Relaxed structures: ZrTiS3Se

In ZrTiS3Se, every Ti atom was replaced by V, Sn or Hf. Each began in the structure of ZrTiS3Se, and the atoms and the lattice relaxed within its symmetry.

ZrSnS3Se (P3m1), relaxed in PBE+D3(BJ) (VASP):
{"group": "P3m1", "cell": {"a": 3.689, "c": 11.68}, "sites": [["S", "1a", 0, 0, 0.6259], ["S", "1c", "2/3", "1/3", 0.3799], ["S", "1c", "2/3", "1/3", 0.866], ["Se", "1a", 0, 0, 0.1324], ["Sn", "1b", "1/3", "2/3", 0.9925], ["Zr", "1b", "1/3", "2/3", 0.5032]]}

ZrHfS3Se (P3m1), held on the lattice of ZrTiS3Se, relaxed in PBE+D3(BJ) (VASP):
{"group": "P3m1", "cell": {"a": 3.531, "c": 11.462}, "sites": [["Hf", "1b", "1/3", "2/3", 0.9912], ["S", "1a", 0, 0, 0.6335], ["S", "1c", "2/3", "1/3", 0.3711], ["S", "1c", "2/3", "1/3", 0.8644], ["Se", "1a", 0, 0, 0.1375], ["Zr", "1b", "1/3", "2/3", 0.5024]]}
